Relaxed structures: WMoS4

In WMoS4, every W atom was replaced by Ti, Nb or Ta. Each began in the structure of WMoS4, and the atoms and the lattice relaxed within its symmetry.

NbMoS4 (Pm), relaxed in PBE+D3(BJ) (GPAW):
{"group": "Pm", "cell": {"a": 5.608, "b": 3.232, "c": 6.123, "beta": 107.85}, "sites": [["Mo", "1a", 0.9976, 0, 0.0009], ["Nb", "1b", 0.5037, 0.5, 0.0014], ["S", "1a", 0.5808, 0, 0.7311], ["S", "1a", 0.7612, 0, 0.2695], ["S", "1b", 0.0741, 0.5, 0.7368], ["S", "1b", 0.2505, 0.5, 0.2643]]}

TiMoS4 (Pm), held on the lattice of WMoS4, relaxed in PBE+D3(BJ) (GPAW):
{"group": "Pm", "cell": {"a": 5.466, "b": 3.155, "c": 6.28, "beta": 106.86}, "sites": [["Mo", "1a", 0.9975, 0, 0.0002], ["S", "1a", 0.5781, 0, 0.7384], ["S", "1a", 0.7537, 0, 0.2629], ["S", "1b", 0.0789, 0.5, 0.7429], ["S", "1b", 0.2502, 0.5, 0.2578], ["Ti", "1b", 0.5095, 0.5, 0.0017]]}
